Relaxed structures: GaAl3N4

The amount of C in strained GaAl3N4 was varied, by putting it in place of one N atom (site 4 of 4) in cells of 32 and 8 atoms. In each cell the atoms and the lattice normal to the strained plane relaxed.

C substituting for N (site 4 of 4) in GaAl3N4 (P3m1), under +3% of biaxial strain in the (0001) plane, 6.25% C, spin-polarized, relaxed in PBEsol (Quantum ESPRESSO):
{"group": "P3m1", "cell": {"a": 6.447, "c": 9.934}, "sites": [["Al", "1a", 0, 0, 0.5063], ["Al", "1c", "2/3", "1/3", 0.2567], ["Al", "1c", "2/3", "1/3", 0.7478], ["Al", "3d", 0.1666, 0.3332, 0.7501], ["Al", "3d", 0.1704, 0.3408, 0.2557], ["Al", "3d", 0.5001, 0.0001, 0.5013], ["C", "1a", 0, 0, 0.3031], ["Ga", "1a", 0, 0, 0.0042], ["Ga", "3d", 0.5006, 0.0013, 0.0012], ["N", "1a", 0, 0, 0.8033], ["N", "1c", "2/3", "1/3", 0.0634], ["N", "1c", "2/3", "1/3", 0.5559], ["N", "3d", 0.0007, 0.5004, 0.3102], ["N", "3d", 0.1671, 0.3342, 0.5578], ["N", "3d", 0.1678, 0.3356, 0.0614], ["N", "3d", 0.5003, 0.0006, 0.8021]]}

C substituting for N (site 4 of 4) in GaAl3N4 (P3m1), under +3% of biaxial strain in the (0001) plane, 25% C, spin-polarized, relaxed in PBEsol (Quantum ESPRESSO):
8
Lattice="1.6118 -2.7918 0 -3.2237 0 0 0 0 -10.3547" pbc="T T T"
Ga -1.612 -0.931 -10.291
N -1.612 -0.931 -8.336
Al 0 -1.861 -7.771
N 0 -1.861 -5.882
Al -1.612 -0.931 -5.293
C -1.612 -0.931 -3.284
Al 0 -1.861 -2.471
N 0 -1.861 -0.576
